Tetragonal U3Si2B2 from first principles

This crystal was derived from U3Si2C2 (I4/mmm) by replacing C by B.

We optimised the atoms and lattice with plane-wave PBEsol in our DFT code, keeping the symmetry. We then ran PBEsol+SOC (VASP) on the result.

Computing times, on virtual CPUs of a shared AMD EPYC server
Method | k-points | One run
PBEsol (our DFT code) | 11×11×11 | 3.1 min on 1 CPU
PBEsol+SOC (VASP) | 11×11×11 | not given
r2SCAN (VASP) | 11×11×11 | not given
HLE17 (VASP) | 11×11×11 | not given
One run is the wall time to compute the 7-atom cell from scratch, at fixed geometry with those k-points, plus any analysis of its bands, orbitals and charges, which differs between methods.

In compounds of U, Np and Pu the orbital moment opposes the spin and is usually the larger, so a spin moment doesn't compare with a measured moment. Several 5f metals to which DFT gives moments, such as δ-Pu and UAl2, really have no magnetic order. Spin-orbit coupling is strong in a 5f shell, and a method leaves it out unless its name or settings say otherwise. PBEsol: Without a Hubbard U, the 5f levels lie too near the Fermi level, and PBEsol's volumes for magnetic 5f compounds are typically 4 to 5% below the measured ones. PBEsol+SOC: Without a Hubbard U, the 5f levels lie too near the Fermi level. Bulk U3Si2B2 was computed with parallel spins. At its relaxed geometry under PBEsol, the lower of two antiparallel starts ends within 15 meV per magnetic atom, so the true order is left open.

Method | Formation energy (eV/atom) | Spin moment per atom (μB) | Volume per atom (Å³)
PBEsol | 0.002 | 0.16 | 15.77
PBEsol+SOC | n/a | 0.11 | n/a

It has no band gap in PBEsol, and the states at the Fermi level are mainly U f. HLE17 in the program VASP disagrees on the spin moment per atom, giving 1.14 μB. r2SCAN in the program VASP disagrees on the spin moment per atom, giving 0.42 μB. The hybrid HSE06 in our DFT code has no result, as its electronic state failed the program's own checks.

At 0 K, the machine-learned potential MACE-MPA-0 finds a vibration that is very soft or unstable.

The crystal is tetragonal (I4/mmm). Its primitive cell in extended XYZ format, in Å:
7
Lattice="0 -3.6409 0 -3.6409 0 0 -1.8204 1.8204 -8.3277" pbc="T T T"
B -3.641 0 -5.037
B -1.82 -1.82 -3.29
Si -3.641 0 -7.011
Si -1.82 -1.82 -1.317
U -3.641 0 -2.718
U -1.82 -1.82 -5.61
U 0 0 0